Crystal record: Y3Cu2Pd2Ga4 (Cm)

Y3Cu2Pd2Ga4 was derived from Y3Pd4Ga4 (Immm) by replacing 50% of the Pd by Cu in an ordered pattern.

Method
VASP relaxed the cell in r2SCAN, with PBE PAW potentials (Cu, Ga_d, Y_sv, Pd), a 500 eV cutoff, Gaussian smearing of 0.1 eV. A copy was also relaxed with PBEsol (GPAW) and the machine-learned potential PET-MAD-S 1.6.

Computing times, on virtual CPUs of a shared Intel Xeon server
Method | k-points | One run
r2SCAN (VASP) | 7×7×7 | not given
r2SCAN (GPAW) | 7×7×7 | 19 min on 8 CPUs
PBEsol (GPAW) | 7×7×7 | 6.7 min on 8 CPUs
mBEEF (VASP) | 7×7×7 | not given
PET-MAD-S 1.6 | n/a | under 1 s on 1 CPU
One run is the wall time to compute the 11-atom cell from scratch, at fixed geometry with those k-points, plus any analysis of its bands, orbitals and charges, which differs between methods.

The density of states is a broadened average over interpolated bands, and can be 20% or more from the value at the Fermi level itself.

Properties
Formation energy (eV/atom): r2SCAN gives −0.686, PBEsol gives −0.674, PET-MAD-S 1.6 gives −0.710
Volume per atom (Å³): r2SCAN gives 18.42, PBEsol gives 18.03, PET-MAD-S 1.6 gives 18.32
Bulk modulus (GPa): PET-MAD-S 1.6 gives 94
Density of states within 0.4 eV of E_F (states/eV per atom): r2SCAN gives 0.56, PBEsol gives 0.59

It has no band gap in r2SCAN.

Stability
At 0 K, PET-MAD-S 1.6 finds no imaginary vibration in a supercell of 44 atoms.

Structure
The crystal is monoclinic, Cm (No. 8), with a = 15.706 Å, b = 4.151 Å, c = 6.875 Å, β = 115.3°. Its sites are Ga 2a (0.3320, 0, 0.030), 2a (0.6713, 0, 0.983), 2a (0.3268, 0, 0.624), 2a (0.6675, 0, 0.356); Y 2a (0.0004, 0, 0.002), 2a (0.8707, 0, 0.368), 2a (0.1276, 0, 0.629); Cu 2a (0.5009, 0, 0.313), 2a (0.2161, 0, 0.215); Pd 2a (0.5012, 0, 0.695), 2a (0.7856, 0, 0.784).